Relaxed structures: Hf3Ti2S2Se8

One point defect at a time was put into Hf3Ti2S2Se8: S-on-Se antisite (site 3 of 4); Hf vacancy (next to 6 Se). The perfect cell has 45 atoms. Its lattice was held, and the atoms relaxed.

Hf3Ti2S2Se8 (C2/m), relaxed in rVV10:
{"group": "C2/m", "cell": {"a": 13.678, "b": 3.694, "c": 14.239, "beta": 91.49}, "sites": [["Hf", "2d", 0, 0.5, 0.5], ["Hf", "4i", 0.1989, 0.5, 0.1031], ["S", "4i", 0.0742, 0, 0.1275], ["Se", "4i", 0.0321, 0.5, 0.6872], ["Se", "4i", 0.1398, 0, 0.4803], ["Se", "4i", 0.1573, 0.5, 0.917], ["Se", "4i", 0.2361, 0.5, 0.2892], ["Ti", "4i", 0.1018, 0, 0.2992]]}

A neutral S-on-Se antisite (site 3 of 4) in Hf3Ti2S2Se8 (C2/m), 45-atom cell, relaxed in r2SCAN+D3(BJ):
45
Lattice="-6.8232 5.4775 0.0131 6.8232 5.4775 -0.0131 0.2173 0 -14.1015" pbc="T T T"
Se -1.969 1.82 -12.932
Se -1.967 5.477 -12.939
Se -1.969 9.135 -12.932
Hf -3.898 3.648 -12.63
Hf 2.925 5.477 -12.612
Hf -3.898 7.307 -12.63
S 1.221 3.646 -12.299
S -5.593 5.477 -12.277
S 1.221 7.309 -12.299
S 3.197 5.477 -10.11
Se -3.472 3.64 -10.022
Se -3.472 7.315 -10.022
Ti 1.56 3.677 -9.881
Ti -5.275 5.477 -9.865
Ti 1.56 7.278 -9.881
Se -0.252 1.831 -9.682
Se -0.275 5.477 -9.673
Se -0.252 9.124 -9.682
Se 2.003 3.658 -7.351
Se 2.003 7.297 -7.351
Se -4.821 5.477 -7.327
Hf 0.113 1.826 -7.058
Hf 0.109 5.477 -7.051
Hf 0.113 9.129 -7.058
Se -1.773 3.65 -6.76
Se 5.051 5.477 -6.786
Se -1.773 7.305 -6.76
Se 0.477 1.824 -4.429
Se 0.479 5.477 -4.425
Se 0.477 9.131 -4.429
Ti -1.324 3.651 -4.221
Ti 5.495 5.477 -4.238
Ti -1.324 7.304 -4.221
Se 3.69 3.653 -4.072
Se -3.13 5.477 -4.059
Se 3.69 7.302 -4.072
S -1.003 3.648 -1.806
S 5.82 5.477 -1.822
S -1.003 7.307 -1.806
Hf 4.121 3.655 -1.459
Hf 4.121 7.3 -1.459
Hf -2.696 5.477 -1.447
Se 2.196 1.825 -1.155
Se 2.196 9.13 -1.155
Se 2.191 5.477 -1.14

A neutral S-on-Se antisite (site 3 of 4) in Hf3Ti2S2Se8 (C2/m), 45-atom cell, relaxed in rVV10:
45
Lattice="-6.839 5.5403 0.0436 6.839 5.5403 -0.0436 0.2806 0 -14.2365" pbc="T T T"
Se -1.891 1.841 -13.029
Se -1.891 5.54 -13.034
Se -1.891 9.24 -13.029
Hf -3.864 3.69 -12.736
Hf 2.981 5.54 -12.748
Hf -3.864 7.39 -12.736
S 1.257 3.688 -12.435
S -5.574 5.54 -12.384
S 1.257 7.392 -12.435
S 3.263 5.54 -10.217
Se -3.416 3.681 -10.091
Se -3.416 7.399 -10.091
Ti 1.612 3.721 -9.991
Ti 1.612 7.36 -9.991
Ti -5.266 5.54 -9.942
Se -0.245 1.853 -9.786
Se -0.266 5.54 -9.776
Se -0.245 9.228 -9.786
Se 2.066 3.699 -7.423
Se -4.775 5.54 -7.372
Se 2.066 7.382 -7.423
Hf 0.141 1.845 -7.124
Hf 0.143 5.54 -7.127
Hf 0.141 9.235 -7.124
Se 5.065 5.54 -6.882
Se -1.772 3.692 -6.821
Se -1.772 7.388 -6.821
Se 0.531 1.844 -4.462
Se 0.535 5.54 -4.458
Se 0.531 9.236 -4.462
Ti 5.528 5.54 -4.288
Ti -1.296 3.695 -4.248
Ti -1.296 7.385 -4.248
Se 3.695 3.696 -4.135
Se -3.138 5.54 -4.092
Se 3.695 7.385 -4.135
S 5.864 5.54 -1.852
S -0.974 3.689 -1.804
S -0.974 7.392 -1.804
Hf 4.147 3.696 -1.487
Hf 4.147 7.385 -1.487
Hf -2.681 5.54 -1.445
Se 2.182 1.846 -1.193
Se 2.176 5.54 -1.175
Se 2.182 9.235 -1.193

A neutral Hf vacancy (next to 6 Se) in Hf3Ti2S2Se8 (C2/m), 45-atom cell, relaxed in r2SCAN+D3(BJ) (doubtful: the cell, or its vacuum, may be too small for this result):
{"group": "C2/m", "cell": {"a": 13.646, "b": 10.955, "c": 14.103, "beta": 90.99}, "sites": [["Hf", "4h", 0, 0.3269, 0.5], ["Hf", "4i", 0.2093, 0, 0.1053], ["Hf", "8j", 0.2017, 0.3326, 0.1044], ["S", "4i", 0.0766, 0.5, 0.1298], ["S", "8j", 0.0845, 0.1622, 0.1386], ["Se", "4i", 0.0144, 0, 0.3717], ["Se", "4i", 0.1302, 0.5, 0.4811], ["Se", "4i", 0.1583, 0, 0.9224], ["Se", "4i", 0.2444, 0.5, 0.7119], ["Se", "8j", 0.0191, 0.3217, 0.6848], ["Se", "8j", 0.1539, 0.3297, 0.921], ["Se", "8j", 0.1746, 0.1848, 0.4867], ["Se", "8j", 0.2441, 0.3424, 0.2874], ["Ti", "4i", 0.1044, 0.5, 0.2993], ["Ti", "8j", 0.1235, 0.163, 0.3079]]}

A neutral Hf vacancy (next to 6 Se) in Hf3Ti2S2Se8 (C2/m), 45-atom cell, relaxed in rVV10 (doubtful: the cell, or its vacuum, may be too small for this result):
{"group": "C2/m", "cell": {"a": 13.678, "b": 11.081, "c": 14.239, "beta": 91.49}, "sites": [["Hf", "4h", 0, 0.328, 0.5], ["Hf", "4i", 0.2064, 0, 0.1042], ["Hf", "8j", 0.2, 0.3325, 0.1036], ["S", "4i", 0.0742, 0.5, 0.1279], ["S", "8j", 0.081, 0.1628, 0.1362], ["Se", "4i", 0.009, 0, 0.3696], ["Se", "4i", 0.1329, 0.5, 0.4804], ["Se", "4i", 0.1567, 0, 0.92], ["Se", "4i", 0.246, 0.5, 0.7118], ["Se", "8j", 0.0233, 0.3229, 0.6861], ["Se", "8j", 0.1533, 0.3303, 0.919], ["Se", "8j", 0.1714, 0.183, 0.4858], ["Se", "8j", 0.2441, 0.3417, 0.2877], ["Ti", "4i", 0.1026, 0.5, 0.298], ["Ti", "8j", 0.12, 0.1633, 0.3062]]}
